ScHfTi2C4 (P2/m)

ScHfTi2C4 was derived from ScHfTi2N4 (P2/m) by replacing N by C.

Method
Our DFT code relaxed the cell in r2SCAN, with our DFT code's soft PAW datasets, plane waves to 500 eV, Gaussian smearing of 0.1 eV. A copy was also relaxed with PBEsol (our DFT code).

Computing times, on virtual CPUs of a shared AMD EPYC server
Method | k-points | One run
r2SCAN (our DFT code) | 7×12×7 | 87 s on 1 CPU
PBEsol (our DFT code) | 7×12×7 | 56 s on 1 CPU
MS2 (VASP) | 7×12×7 | not given
MS0 (VASP) | 7×12×7 | not given
HSE06 (our DFT code) | 6×10×6 | 59 s on 4 CPUs
HSEsol (our DFT code) | 6×10×6 | 76 s on 4 CPUs
PBEsol+DMFT (w2dynamics) | 12×6×6 | not given
One run is the wall time to compute the 8-atom cell from scratch, at fixed geometry with those k-points, plus any analysis of its bands, orbitals and charges, which differs between methods. DMFT's k-points and times are for primitive cells, which can have fewer atoms, and one run covers its bands and all the iterations of its loop.

The formation energy's elemental references include diamond-cubic C. The resistivity is only the part that phonons cause in a perfect, ordered crystal, by the Boltzmann equation with harmonic phonons and no thermal expansion. In tests, half of 74 compounds measured 1.1 to 2 times r2SCAN's value, or 1.2 to 2.1 times PBEsol's, in part from their defects. A quarter measured more, carbides often several times as much, and a few about a third less than was computed. Spin-orbit coupling is left out, and can matter with Hf: in tests with Ta, W, Re, Ir and Pt, leaving it out put the resistivity 4 to 36% low. The mean over directions is the inverse of the mean conductivity, and is near a polycrystal's value.

Structure
Monoclinic, P2/m (No. 10), with a = 5.495 Å, b = 3.172 Å, c = 5.503 Å, β = 109.5°
C 2m (0.247, 0, 0.736), 2n (0.258, 1/2, 0.266)
Sc 1a (0, 0, 0)
Ti 1f (0, 1/2, 1/2), 1g (1/2, 0, 1/2)
Hf 1e (1/2, 1/2, 0)

Properties
Property | Method and value
Formation energy (eV/atom) | r2SCAN gives −0.891, PBEsol gives −0.768
Volume per atom (Å³) | r2SCAN gives 11.31, PBEsol gives 11.03
Resistivity from phonons at 300 K (mean over directions), in μΩ cm | r2SCAN gives 8.6, PBEsol gives 7.6
Bulk modulus (GPa) | PBEsol gives 233

It has no band gap in r2SCAN, and the states at the Fermi level are mainly C p. It has none in HSE06 or HSEsol either. Dynamical mean-field theory (PBEsol+DMFT in w2dynamics; U = 4.6 eV and J = 0.57 eV on Ti d) describes the paramagnet at 600 K. Such results depend on U and J. The paramagnet is a Fermi liquid. It has a mass enhancement of 1.0 and no large unscreened d moment.

Stability
At 0 K, r2SCAN finds no imaginary vibration in a supercell of 128 atoms.